Relaxed structures: Mo3Al

In Mo3Al, one Al atom in 8 was replaced by Mg, Pd or Bi. All runs used one cell of 32 atoms, in which the atoms and the lattice relaxed.

Mo3Al (Pm-3n), relaxed in HISS:
{"group": "Pm-3n", "cell": {"a": 4.906}, "sites": [["Al", "2a", 0, 0, 0], ["Mo", "6d", 0, 0.25, 0.5]]}

Mg substituting for Al in Mo3Al (Pm-3n), 1 in 8, relaxed in r2SCAN:
{"group": "Im-3", "cell": {"a": 9.907}, "sites": [["Al", "6b", 0, 0, 0.5], ["Al", "8c", 0.25, 0.25, 0.25], ["Mg", "2a", 0, 0, 0], ["Mo", "24g", 0, 0.1252, 0.2521], ["Mo", "24g", 0, 0.3749, 0.25]]}

Mg substituting for Al in Mo3Al (Pm-3n), 1 in 8, relaxed in PBEsol:
{"group": "Im-3", "cell": {"a": 9.855}, "sites": [["Al", "6b", 0, 0, 0.5], ["Al", "8c", 0.25, 0.25, 0.25], ["Mg", "2a", 0, 0, 0], ["Mo", "24g", 0, 0.1252, 0.252], ["Mo", "24g", 0, 0.3749, 0.25]]}

Mg substituting for Al in Mo3Al (Pm-3n), 1 in 8, relaxed in r2SCAN+SOC:
{"group": "Im-3", "cell": {"a": 9.907}, "sites": [["Al", "6b", 0, 0, 0.5], ["Al", "8c", 0.25, 0.25, 0.25], ["Mg", "2a", 0, 0, 0], ["Mo", "24g", 0, 0.1252, 0.2521], ["Mo", "24g", 0, 0.375, 0.2501]]}

Mg substituting for Al in Mo3Al (Pm-3n), 1 in 8, relaxed in HISS:
{"group": "Im-3", "cell": {"a": 9.824}, "sites": [["Al", "6b", 0, 0, 0.5], ["Al", "8c", 0.25, 0.25, 0.25], ["Mg", "2a", 0, 0, 0], ["Mo", "24g", 0, 0.1252, 0.252], ["Mo", "24g", 0, 0.3749, 0.2501]]}

Mg substituting for Al in Mo3Al (Pm-3n), 1 in 8, relaxed in HSE06:
{"group": "Im-3", "cell": {"a": 9.853}, "sites": [["Al", "6b", 0, 0, 0.5], ["Al", "8c", 0.25, 0.25, 0.25], ["Mg", "2a", 0, 0, 0], ["Mo", "24g", 0, 0.1252, 0.252], ["Mo", "24g", 0, 0.3749, 0.2501]]}

Pd substituting for Al in Mo3Al (Pm-3n), 1 in 8, relaxed in r2SCAN:
{"group": "Im-3", "cell": {"a": 9.903}, "sites": [["Al", "6b", 0, 0, 0.5], ["Al", "8c", 0.25, 0.25, 0.25], ["Mo", "24g", 0, 0.1254, 0.2509], ["Mo", "24g", 0, 0.375, 0.2498], ["Pd", "2a", 0, 0, 0]]}

Pd substituting for Al in Mo3Al (Pm-3n), 1 in 8, relaxed in PBEsol:
{"group": "Im-3", "cell": {"a": 9.85}, "sites": [["Al", "6b", 0, 0, 0.5], ["Al", "8c", 0.25, 0.25, 0.25], ["Mo", "24g", 0, 0.1255, 0.2506], ["Mo", "24g", 0, 0.375, 0.2497], ["Pd", "2a", 0, 0, 0]]}

Pd substituting for Al in Mo3Al (Pm-3n), 1 in 8, relaxed in r2SCAN+SOC:
{"group": "Im-3", "cell": {"a": 9.904}, "sites": [["Al", "6b", 0, 0, 0.5], ["Al", "8c", 0.25, 0.25, 0.25], ["Mo", "24g", 0, 0.1254, 0.2509], ["Mo", "24g", 0, 0.375, 0.2498], ["Pd", "2a", 0, 0, 0]]}

Pd substituting for Al in Mo3Al (Pm-3n), 1 in 8, relaxed in HISS:
{"group": "Im-3", "cell": {"a": 9.822}, "sites": [["Al", "6b", 0, 0, 0.5], ["Al", "8c", 0.25, 0.25, 0.25], ["Mo", "24g", 0, 0.1254, 0.2511], ["Mo", "24g", 0, 0.375, 0.2499], ["Pd", "2a", 0, 0, 0]]}

Pd substituting for Al in Mo3Al (Pm-3n), 1 in 8, relaxed in HSE06:
{"group": "Im-3", "cell": {"a": 9.851}, "sites": [["Al", "6b", 0, 0, 0.5], ["Al", "8c", 0.25, 0.25, 0.25], ["Mo", "24g", 0, 0.1254, 0.2509], ["Mo", "24g", 0, 0.375, 0.2498], ["Pd", "2a", 0, 0, 0]]}

Bi substituting for Al in Mo3Al (Pm-3n), 1 in 8, relaxed in r2SCAN:
{"group": "Im-3", "cell": {"a": 9.954}, "sites": [["Al", "6b", 0, 0, 0.5], ["Al", "8c", 0.25, 0.25, 0.25], ["Bi", "2a", 0, 0, 0], ["Mo", "24g", 0, 0.1273, 0.2573], ["Mo", "24g", 0, 0.3756, 0.2509]]}

Bi substituting for Al in Mo3Al (Pm-3n), 1 in 8, relaxed in PBEsol:
{"group": "Im-3", "cell": {"a": 9.9}, "sites": [["Al", "6b", 0, 0, 0.5], ["Al", "8c", 0.25, 0.25, 0.25], ["Bi", "2a", 0, 0, 0], ["Mo", "24g", 0, 0.1272, 0.2572], ["Mo", "24g", 0, 0.3756, 0.2509]]}

Bi substituting for Al in Mo3Al (Pm-3n), 1 in 8, relaxed in r2SCAN+SOC:
{"group": "Im-3", "cell": {"a": 9.954}, "sites": [["Al", "6b", 0, 0, 0.5], ["Al", "8c", 0.25, 0.25, 0.25], ["Bi", "2a", 0, 0, 0], ["Mo", "24g", 0, 0.1273, 0.2572], ["Mo", "24g", 0, 0.3756, 0.2509]]}

Bi substituting for Al in Mo3Al (Pm-3n), 1 in 8, relaxed in HISS:
{"group": "Im-3", "cell": {"a": 9.87}, "sites": [["Al", "6b", 0, 0, 0.5], ["Al", "8c", 0.25, 0.25, 0.25], ["Bi", "2a", 0, 0, 0], ["Mo", "24g", 0, 0.1273, 0.2569], ["Mo", "24g", 0, 0.3757, 0.2509]]}

Bi substituting for Al in Mo3Al (Pm-3n), 1 in 8, relaxed in HSE06:
{"group": "Im-3", "cell": {"a": 9.9}, "sites": [["Al", "6b", 0, 0, 0.5], ["Al", "8c", 0.25, 0.25, 0.25], ["Bi", "2a", 0, 0, 0], ["Mo", "24g", 0, 0.1273, 0.2571], ["Mo", "24g", 0, 0.3757, 0.2509]]}
